Relaxed structures: SnZnSSe

A uniaxial stress strained a sheet of SnZnSSe in its plane, at right angles to a shortest lattice vector. Positive strain is tensile. The atoms and the rest of the lattice relaxed, so that the only stress is the imposed one.

A sheet of SnZnSSe, -2% uniaxial strain in its plane, at right angles to a shortest lattice vector, relaxed in PBEsol (VASP):
4
Lattice="0 3.9469 0 -4.5005 0 0 0 0 15.6046" pbc="T T F"
Sn -4.22 0 6.529
Se -2.3 1.973 6.585
Zn -1.137 1.973 8.688
S -0.092 0 9.153

A sheet of SnZnSSe, -1% uniaxial strain in its plane, at right angles to a shortest lattice vector, relaxed in PBEsol (VASP):
4
Lattice="0 3.9353 0 -4.5464 0 0 0 0 15.6046" pbc="T T F"
Sn -4.248 0 6.531
Se -2.33 1.968 6.59
Zn -1.151 1.968 8.682
S -0.099 0 9.151

A sheet of SnZnSSe, +1% uniaxial strain in its plane, at right angles to a shortest lattice vector, relaxed in PBEsol (VASP):
4
Lattice="0 3.9136 0 -4.6382 0 0 0 0 15.6046" pbc="T T F"
Sn -4.304 0 6.536
Se -2.391 1.957 6.602
Zn -1.178 1.957 8.669
S -0.113 0 9.147

A sheet of SnZnSSe, +2% uniaxial strain in its plane, at right angles to a shortest lattice vector, relaxed in PBEsol (VASP):
4
Lattice="0 3.9035 0 -4.6842 0 0 0 0 15.6046" pbc="T T F"
Sn -4.334 0 6.538
Se -2.422 1.952 6.609
Zn -1.19 1.952 8.662
S -0.12 0 9.144

A sheet of SnZnSSe, +2% uniaxial strain in its plane, at right angles to a shortest lattice vector, other dimensions held, relaxed in PBEsol (VASP):
4
Lattice="0 3.9248 0 -4.6842 0 0 0 0 15.6046" pbc="T T F"
Sn -4.332 0 6.539
Se -2.426 1.962 6.613
Zn -1.185 1.962 8.661
S -0.124 0 9.141
